Trigonal Lu3Fe2Co6Ni from first principles

This crystal was derived from Y3Fe2Co6Ni (R-3m) by replacing Y by Lu.

Method
We optimised the atoms and lattice with plane-wave r2SCAN in VASP, keeping the symmetry. We then ran MS-PBEl (VASP) on the result. For comparison we relaxed it with PBEsol (VASP) and the machine-learned potential PET-OMat-S.

Computing times, on virtual CPUs of a shared Intel Xeon server
Method | k-points | One run
r2SCAN (VASP) | 7×7×7 | not given
r2SCAN (GPAW) | 7×7×7 | 36 min on 8 CPUs
PBEsol (VASP) | 7×7×7 | not given
MS-PBEl (VASP) | 7×7×7 | not given
PET-OMat-S | n/a | under 1 s on 1 CPU
PBEsol+DMFT (w2dynamics) | 8×8×8 | not given
One run is the wall time to compute the 12-atom cell from scratch, at fixed geometry with those k-points, plus any analysis of its bands, orbitals and charges, which differs between methods. DMFT's k-points and times are for primitive cells, which can have fewer atoms, and one run covers its bands and all the iterations of its loop.

r2SCAN tends to overstate a metal's moments. MS-PBEl is a meta-GGA “made simple”, meant for molecules on metals. The density of states is a broadened average over interpolated bands, and can be 20% or more from the value at the Fermi level itself. The spins were started parallel, and another order may lie lower.

Properties
Property | Method and value
Formation energy (eV/atom) | r2SCAN gives −0.203, PBEsol gives −0.226, PET-OMat-S gives −0.256
Spin moment per atom (μB) | r2SCAN gives 1.10, PBEsol gives 0.94, MS-PBEl gives 1.08
Volume per atom (Å³) | r2SCAN gives 14.23, PBEsol gives 13.53, PET-OMat-S gives 14.07
Bulk modulus (GPa) | PET-OMat-S gives 121
Density of states within 0.4 eV of E_F (states/eV per atom) | r2SCAN gives 0.82, PBEsol gives 1.25, MS-PBEl gives 0.73

It has no band gap in r2SCAN, and the states at the Fermi level are mainly Co d. Dynamical mean-field theory (PBEsol+DMFT in w2dynamics; U = 7.3 eV and J = 0.88 eV on Co d; U = 6.6 eV and J = 0.82 eV on Fe d; U = 8.5 eV and J = 0.93 eV on Ni d; no 4f states) describes the paramagnet at 600 K. Such results depend on U and J. The paramagnet is a metal whose quasiparticles are damped, so its mass enhancement is rough. It has a mass enhancement of 2.7 and unscreened d moments of up to 1.7 μB.

Stability
At 0 K, PET-OMat-S finds no imaginary vibration in a supercell of 48 atoms.

Structure
Trigonal, R-3m (No. 166, hexagonal axes), with a = 4.990 Å, c = 23.751 Å
Fe 6c (0, 0, 0.3319)
Co 18h (0.0045, 0.5023, 0.0818)
Ni 3b (0, 0, 1/2)
Lu 3a (0, 0, 0), 6c (0, 0, 0.1421)